Relaxed structures: KSn2I5

In KSn2I5, one Sn atom in 8 was replaced by Al or Ag. All runs used one cell of 32 atoms, in which the atoms and the lattice relaxed.

KSn2I5 (Fmmm), relaxed in r2SCAN:
{"group": "Fmmm", "cell": {"a": 12.735, "b": 12.738, "c": 15.854}, "sites": [["I", "8e", 0.25, 0.25, 0], ["I", "16m", 0, 0.1596, 0.1378], ["I", "16n", 0.1596, 0, 0.3622], ["K", "8f", 0.25, 0.25, 0.25], ["Sn", "8g", 0.1843, 0, 0], ["Sn", "8h", 0, 0.1843, 0.5]]}

KSn2I5 (Fmmm), relaxed in PBEsol:
{"group": "Fmmm", "cell": {"a": 12.279, "b": 12.284, "c": 15.338}, "sites": [["I", "8e", 0.25, 0.25, 0], ["I", "16m", 0, 0.1569, 0.1377], ["I", "16n", 0.1569, 0, 0.3623], ["K", "8f", 0.25, 0.25, 0.25], ["Sn", "8g", 0.165, 0, 0], ["Sn", "8h", 0, 0.1651, 0.5]]}

KSn2I5 (started in Fmmm), relaxed in HSE12:
{"group": "I4/mcm", "cell": {"a": 8.989, "c": 15.968}, "sites": [["I", "4c", 0, 0, 0], ["I", "16l", 0.1597, 0.3403, 0.1355], ["K", "4a", 0, 0, 0.25], ["Sn", "8h", 0.1837, 0.3163, 0.5]]}

KSn2I5 (started in Fmmm), relaxed in HSE06:
{"group": "I4/mcm", "cell": {"a": 8.992, "c": 16.006}, "sites": [["I", "4c", 0, 0, 0], ["I", "16l", 0.1596, 0.3404, 0.1353], ["K", "4a", 0, 0, 0.25], ["Sn", "8h", 0.1829, 0.3171, 0.5]]}

Al substituting for Sn in KSn2I5 (Fmmm), 1 in 8, spin-polarized, relaxed in r2SCAN:
{"group": "Cmm2", "cell": {"a": 12.656, "b": 15.783, "c": 12.975}, "sites": [["Al", "2a", 0, 0, 0.4817], ["I", "4d", 0.2385, 0, 0.4869], ["I", "4d", 0.248, 0.5, 0.989], ["I", "4e", 0, 0.1374, 0.9137], ["I", "4e", 0, 0.1383, 0.5944], ["I", "4e", 0, 0.3622, 0.0919], ["I", "4e", 0, 0.363, 0.4162], ["I", "8f", 0.1597, 0.1372, 0.2351], ["I", "8f", 0.1611, 0.3636, 0.7382], ["K", "4c", 0.25, 0.25, 0.4907], ["K", "4c", 0.25, 0.25, 0.9973], ["Sn", "2a", 0, 0, 0.0791], ["Sn", "2b", 0, 0.5, 0.5781], ["Sn", "2b", 0, 0.5, 0.9411], ["Sn", "4d", 0.1807, 0, 0.7684], ["Sn", "4d", 0.1848, 0.5, 0.2649]]}

Al substituting for Sn in KSn2I5 (Fmmm), 1 in 8, spin-polarized, relaxed in PBEsol:
{"group": "Cmm2", "cell": {"a": 12.212, "b": 15.323, "c": 12.398}, "sites": [["Al", "2a", 0, 0, 0.4662], ["I", "4d", 0.2401, 0, 0.4899], ["I", "4d", 0.2478, 0.5, 0.9932], ["I", "4e", 0, 0.1366, 0.9079], ["I", "4e", 0, 0.1402, 0.594], ["I", "4e", 0, 0.3618, 0.0925], ["I", "4e", 0, 0.3639, 0.4083], ["I", "8f", 0.1573, 0.138, 0.2382], ["I", "8f", 0.1582, 0.3628, 0.7405], ["K", "4c", 0.25, 0.25, 0.4911], ["K", "4c", 0.25, 0.25, 0.9957], ["Sn", "2a", 0, 0, 0.1065], ["Sn", "2b", 0, 0.5, 0.5953], ["Sn", "2b", 0, 0.5, 0.9223], ["Sn", "4d", 0.1629, 0, 0.7664], ["Sn", "4d", 0.1661, 0.5, 0.2585]]}

Al substituting for Sn in KSn2I5 (Fmmm), 1 in 8, spin-polarized, relaxed in HSE12:
{"group": "Cmm2", "cell": {"a": 12.626, "b": 15.935, "c": 12.995}, "sites": [["Al", "2a", 0, 0, 0.4822], ["I", "4d", 0.2381, 0, 0.4861], ["I", "4d", 0.2483, 0.5, 0.988], ["I", "4e", 0, 0.1353, 0.9144], ["I", "4e", 0, 0.1359, 0.5947], ["I", "4e", 0, 0.3649, 0.0912], ["I", "4e", 0, 0.3653, 0.4175], ["I", "8f", 0.1606, 0.1347, 0.2343], ["I", "8f", 0.1616, 0.3664, 0.7377], ["K", "4c", 0.25, 0.25, 0.4906], ["K", "4c", 0.25, 0.25, 0.9993], ["Sn", "2a", 0, 0, 0.0788], ["Sn", "2b", 0, 0.5, 0.5792], ["Sn", "2b", 0, 0.5, 0.9405], ["Sn", "4d", 0.1797, 0, 0.7686], ["Sn", "4d", 0.1839, 0.5, 0.2652]]}

Al substituting for Sn in KSn2I5 (Fmmm), 1 in 8, spin-polarized, relaxed in HSE06:
{"group": "Cmm2", "cell": {"a": 12.628, "b": 15.961, "c": 13.017}, "sites": [["Al", "2a", 0, 0, 0.4826], ["I", "4d", 0.2372, 0, 0.4856], ["I", "4d", 0.248, 0.5, 0.9879], ["I", "4e", 0, 0.1349, 0.9146], ["I", "4e", 0, 0.1359, 0.5957], ["I", "4e", 0, 0.365, 0.0916], ["I", "4e", 0, 0.3656, 0.4178], ["I", "8f", 0.1605, 0.1345, 0.2334], ["I", "8f", 0.1616, 0.3667, 0.737], ["K", "4c", 0.25, 0.25, 0.4907], ["K", "4c", 0.25, 0.25, 0.9988], ["Sn", "2a", 0, 0, 0.0803], ["Sn", "2b", 0, 0.5, 0.5807], ["Sn", "2b", 0, 0.5, 0.9406], ["Sn", "4d", 0.1788, 0, 0.769], ["Sn", "4d", 0.1834, 0.5, 0.2654]]}

Ag substituting for Sn in KSn2I5 (Fmmm), 1 in 8, relaxed in r2SCAN:
{"group": "Cmm2", "cell": {"a": 12.488, "b": 15.864, "c": 13.076}, "sites": [["Ag", "2a", 0, 0, 0.6114], ["I", "4d", 0.2473, 0, 0.4828], ["I", "4d", 0.2473, 0.5, 0.9878], ["I", "4e", 0, 0.1335, 0.9101], ["I", "4e", 0, 0.1667, 0.5996], ["I", "4e", 0, 0.3597, 0.3965], ["I", "4e", 0, 0.3601, 0.0779], ["I", "8f", 0.1593, 0.1362, 0.2275], ["I", "8f", 0.1684, 0.366, 0.7391], ["K", "4c", 0.25, 0.25, 0.4917], ["K", "4c", 0.25, 0.25, 0.9902], ["Sn", "2a", 0, 0, 0.0924], ["Sn", "2b", 0, 0.5, 0.5481], ["Sn", "2b", 0, 0.5, 0.9295], ["Sn", "4d", 0.1754, 0, 0.7753], ["Sn", "4d", 0.1831, 0.5, 0.2642]]}

Ag substituting for Sn in KSn2I5 (Fmmm), 1 in 8, relaxed in PBEsol:
{"group": "Cmm2", "cell": {"a": 12.05, "b": 15.482, "c": 12.542}, "sites": [["Ag", "2a", 0, 0, 0.5915], ["I", "4d", 0.2429, 0, 0.4872], ["I", "4d", 0.2478, 0.5, 0.9924], ["I", "4e", 0, 0.1341, 0.9034], ["I", "4e", 0, 0.1701, 0.5978], ["I", "4e", 0, 0.3607, 0.0813], ["I", "4e", 0, 0.3622, 0.3961], ["I", "8f", 0.1592, 0.1384, 0.2311], ["I", "8f", 0.1616, 0.3649, 0.7397], ["K", "4c", 0.25, 0.25, 0.4851], ["K", "4c", 0.25, 0.25, 0.9915], ["Sn", "2a", 0, 0, 0.1084], ["Sn", "2b", 0, 0.5, 0.5701], ["Sn", "2b", 0, 0.5, 0.9136], ["Sn", "4d", 0.1643, 0, 0.7726], ["Sn", "4d", 0.1684, 0.5, 0.2591]]}

Ag substituting for Sn in KSn2I5 (Fmmm), 1 in 8, relaxed in HSE06:
{"group": "Cmm2", "cell": {"a": 12.513, "b": 16.005, "c": 13.164}, "sites": [["Ag", "2a", 0, 0, 0.6058], ["I", "4d", 0.2474, 0.5, 0.987], ["I", "4d", 0.2498, 0, 0.4813], ["I", "4e", 0, 0.1295, 0.9085], ["I", "4e", 0, 0.1651, 0.601], ["I", "4e", 0, 0.3621, 0.395], ["I", "4e", 0, 0.3625, 0.0765], ["I", "8f", 0.159, 0.1331, 0.2262], ["I", "8f", 0.1682, 0.3688, 0.7402], ["K", "4c", 0.25, 0.25, 0.4971], ["K", "4c", 0.25, 0.25, 0.9921], ["Sn", "2a", 0, 0, 0.0935], ["Sn", "2b", 0, 0.5, 0.5457], ["Sn", "2b", 0, 0.5, 0.9286], ["Sn", "4d", 0.1753, 0, 0.7777], ["Sn", "4d", 0.1821, 0.5, 0.2643]]}
